Relaxed structures: TiMoCu2

Films of TiMoCu2 with (100) faces were cut to different thicknesses. Each has the bulk's composition, and bare surfaces. Indices refer to the conventional cell of the ordered crystal (Pmn21). The in-plane lattice was held at the bulk's, and all atoms relaxed.

The (100) surface of TiMoCu2 (Pmn21), 4.4 Å film, relaxed in PBE (Quantum ESPRESSO):
8
Lattice="4.8036 0 0 0 5.3057 0 0 0 15.2061" pbc="T T F"
Cu 1.503 1.985 6.24
Cu 4.139 0.622 6.416
Ti 4.036 3.295 6.597
Mo 1.856 4.71 6.931
Mo 2.948 2.057 8.275
Ti 0.768 0.642 8.61
Cu 0.664 3.275 8.79
Cu 3.301 4.637 8.966

The (100) surface of TiMoCu2 (Pmn21), 6.6 Å film, relaxed in PBE (Quantum ESPRESSO):
12
Lattice="4.8036 0 0 0 5.3057 0 0 0 17.4122" pbc="T T F"
Cu 4.095 0.669 6.521
Cu 1.54 1.949 6.461
Ti 3.953 3.308 6.456
Mo 1.85 4.607 6.916
Ti 0.752 0.728 8.706
Mo 2.985 2.083 8.706
Cu 0.643 3.234 8.706
Cu 3.532 4.723 8.706
Mo 1.85 4.607 10.496
Cu 4.095 0.669 10.892
Cu 1.54 1.949 10.951
Ti 3.953 3.308 10.956

The (100) surface of TiMoCu2 (Pmn21), 8.8 Å film, relaxed in PBE (Quantum ESPRESSO):
16
Lattice="4.8036 0 0 0 5.3057 0 0 0 19.6182" pbc="T T F"
Cu 4.412 0.84 6.103
Cu 1.735 2.262 6.194
Ti 4.22 3.46 6.588
Mo 2.11 4.989 6.869
Mo 3.011 1.755 8.328
Ti 0.475 0.428 8.496
Cu 0.803 3.162 8.734
Cu 3.161 4.326 9.066
Cu 1.642 1.673 10.553
Cu 4 0.509 10.884
Ti 4.329 3.081 11.122
Mo 1.793 4.408 11.29
Mo 2.694 2.336 12.749
Ti 0.583 0.807 13.03
Cu 3.068 4.915 13.425
Cu 0.392 3.493 13.515
